Relaxed structures: NaLiMn2S4

Biaxial strain was applied to NaLiMn2S4 in the (001) plane. Positive strain is tensile. Indices refer to the conventional cell of the ordered crystal (Pm). The atoms and the rest of the lattice relaxed, so that the only stress is the imposed one.

NaLiMn2S4 (Pm), spin-polarized, relaxed in PBE (VASP):
{"group": "Pm", "cell": {"a": 6.609, "b": 3.887, "c": 6.799, "beta": 90.77}, "sites": [["Li", "1a", 0.9878, 0, 0.1835], ["Mn", "1a", 0.3398, 0, 0.5767], ["Mn", "1b", 0.8376, 0.5, 0.5937], ["Na", "1b", 0.4948, 0.5, 0.0211], ["S", "1a", 0.3337, 0, 0.2625], ["S", "1a", 0.6698, 0, 0.7223], ["S", "1b", 0.1812, 0.5, 0.6981], ["S", "1b", 0.822, 0.5, 0.2741]]}

NaLiMn2S4 (Pm), -1.5% biaxial strain in the (001) plane, spin-polarized, relaxed in PBE (VASP):
{"group": "Pm", "cell": {"a": 6.51, "b": 3.828, "c": 6.905, "beta": 90.89}, "sites": [["Li", "1a", 0.9871, 0, 0.1781], ["Mn", "1a", 0.3411, 0, 0.5732], ["Mn", "1b", 0.8374, 0.5, 0.592], ["Na", "1b", 0.494, 0.5, 0.0184], ["S", "1a", 0.3357, 0, 0.2636], ["S", "1a", 0.6709, 0, 0.7265], ["S", "1b", 0.1818, 0.5, 0.7023], ["S", "1b", 0.8186, 0.5, 0.2778]]}

NaLiMn2S4 (Pm), -3% biaxial strain in the (001) plane, spin-polarized, relaxed in PBE (VASP):
{"group": "Pm", "cell": {"a": 6.409, "b": 3.77, "c": 6.941, "beta": 90.59}, "sites": [["Li", "1a", 0.9875, 0, 0.1581], ["Mn", "1a", 0.34, 0, 0.5758], ["Mn", "1b", 0.8369, 0.5, 0.5891], ["Na", "1b", 0.4947, 0.5, 0.0207], ["S", "1a", 0.334, 0, 0.2681], ["S", "1a", 0.6714, 0, 0.7306], ["S", "1b", 0.1793, 0.5, 0.7127], ["S", "1b", 0.8229, 0.5, 0.2769]]}

NaLiMn2S4 (Pm), -4.5% biaxial strain in the (001) plane, spin-polarized, relaxed in PBE (VASP):
{"group": "Pm", "cell": {"a": 6.312, "b": 3.712, "c": 6.777, "beta": 91.68}, "sites": [["Li", "1a", 0.005, 0, 0.9157], ["Mn", "1a", 0.3276, 0, 0.3994], ["Mn", "1b", 0.8349, 0.5, 0.4222], ["Na", "1b", 0.503, 0.5, 0.9597], ["S", "1a", 0.3159, 0, 0.7127], ["S", "1a", 0.6659, 0, 0.2672], ["S", "1b", 0.1578, 0.5, 0.2495], ["S", "1b", 0.8564, 0.5, 0.7416]]}

NaLiMn2S4 (Pm), -4.5% biaxial strain in the (001) plane, other dimensions held, spin-polarized, relaxed in PBE (VASP):
{"group": "Pm", "cell": {"a": 6.312, "b": 3.712, "c": 6.797, "beta": 90.72}, "sites": [["Li", "1a", 0.9928, 0, 0.0866], ["Mn", "1a", 0.3328, 0, 0.5972], ["Mn", "1b", 0.8337, 0.5, 0.5797], ["Na", "1b", 0.4976, 0.5, 0.041], ["S", "1a", 0.3142, 0, 0.2842], ["S", "1a", 0.674, 0, 0.738], ["S", "1b", 0.1667, 0.5, 0.7431], ["S", "1b", 0.8548, 0.5, 0.2621]]}
